Crystal record: In3BP4 (Imm2)

In3BP4 was derived from Al3BN4 (Imm2; itself made from AlN by substitution) by replacing Al by In, then replacing N by P.

r2SCAN: meta-GGA DFT (VASP), gave the structure
PBEsol: plane-wave DFT (VASP), relaxed for itself
PET-MAD-S 1.6: machine-learned potential, relaxed for itself
TASK: meta-GGA DFT (VASP), at the r2SCAN geometry

Computing times, on virtual CPUs of a shared Intel Xeon server
Method | k-points | One run
r2SCAN (VASP) | 11×11×11 | 5.3 min on 16 CPUs
PBEsol (VASP) | 11×11×11 | 3.3 min on 12 CPUs
TASK (VASP) | 11×11×11 | 42 min on 8 CPUs
PET-MAD-S 1.6 | n/a | under 1 s on 1 CPU
One run is the wall time to compute the 8-atom cell from scratch, at fixed geometry with those k-points, plus any analysis of its bands, orbitals and charges, which differs between methods.

The formation energy's elemental references include orthorhombic P. TASK is a meta-GGA for band gaps, whose exchange depends strongly on the kinetic energy density, with LDA correlation. The density of states is a broadened average over interpolated bands, and can be 20% or more from the value at the Fermi level itself.

Property | r2SCAN | PBEsol | PET-MAD-S 1.6 | TASK
Band gap (eV) | 0.00 | 0.00 | n/a | 0.20
Formation energy (eV/atom) | 0.086 | 0.200 | 0.086 | n/a
Volume per atom (Å³) | 22.91 | 22.43 | 22.82 | n/a
Density of states at E_F (states/eV per atom) | 0.04 | 0.10 | n/a | n/a

It has no band gap in r2SCAN, and the states at the Fermi level are mainly P p.

At 0 K, PET-MAD-S 1.6 finds it unstable, with imaginary vibration at the zone centre (down to 91i cm⁻¹). In r2SCAN it is unstable against its elements.

The crystal is orthorhombic, Imm2 (No. 44), with a = 3.825 Å, b = 11.952 Å, c = 8.020 Å. Its sites are B 2b (1/2, 0, 0.149); P 4d (0, 0.2039, 0.641), 2a (0, 0, 0.271), 2b (0, 1/2, 0.426); In 4d (0, 0.2200, 0.319), 2a (0, 0, 0.734).